Crystal record: MgTiPd (P4/nmm)

The starting structure is a calculated one from the Alexandria database (agm003606028).

Structure relaxed by r2SCAN in our DFT code. Relaxed separately: the hybrid HSE06 (our DFT code), PBEsol (our DFT code) and the machine-learned potential PET-OMat-S.

Computing times, on virtual CPUs of a shared Intel Xeon server
Method | k-points | One run
r2SCAN (our DFT code) | 12×12×4 | 2.4 min on 1 CPU
r2SCAN (VASP) | 12×12×4 | not given
PBEsol (our DFT code) | 12×12×4 | 1.9 min on 1 CPU
r2SCAN (our DFT code, second run) | 12×12×4 | 2.1 min on 1 CPU
HSE06 (our DFT code) | 10×10×3 | 2.2 min on 4 CPUs
HISS (our DFT code) | 10×10×3 | 2.2 min on 4 CPUs
PET-OMat-S | n/a | under 1 s on 1 CPU
PBEsol+DMFT (w2dynamics) | 14×14×4 | not given
One run is the wall time to compute the 6-atom cell from scratch, at fixed geometry with those k-points, plus any analysis of its bands, orbitals and charges, which differs between methods. DMFT's k-points and times are for primitive cells, which can have fewer atoms, and one run covers its bands and all the iterations of its loop.

HSE06 tends to make a metal's bands too wide and its moments too large, so a GGA is often nearer to measurement. The density of states is a broadened average over interpolated bands, and can be 20% or more from the value at the Fermi level itself.

The crystal is tetragonal, P4/nmm (No. 129, origin choice 1), with a = 3.160 Å, c = 10.065 Å. Its sites are Mg 2c (0, 1/2, 0.1062); Ti 2c (0, 1/2, 0.4158); Pd 2c (1/2, 0, 0.2642).

At 0 K, r2SCAN finds no imaginary vibration at the zone centre.

Property | r2SCAN | HSE06 | PBEsol | PET-OMat-S
Formation energy (eV/atom) | −0.505 | −0.570 | −0.496 | −0.498
Volume per atom (Å³) | 16.75 | 16.82 | 16.48 | 17.11
Bulk modulus (GPa) | n/a | 89 | 90 | 78
Density of states at E_F (states/eV per atom) | 0.54 | 0.46 | 0.57 | n/a
Shear modulus (GPa) | n/a | n/a | 48 | 38
Debye temperature from elasticity (K) | n/a | n/a | 370 | 329
Highest phonon at Γ (cm⁻¹) | 320 | n/a | 319 | 293

It has no band gap in r2SCAN. It has none in HSE06 or HISS either. The force field EAM has no result, as it relaxes the crystal to another structure. Dynamical mean-field theory (PBEsol+DMFT in w2dynamics; U = 5.1 eV and J = 0.7 eV on Pd d; U = 3.7 eV and J = 0.57 eV on Ti d) describes the paramagnet at 600 K. Such results depend on U and J. The paramagnet is a Fermi liquid. It has a mass enhancement of 1.1 and no large unscreened d moment.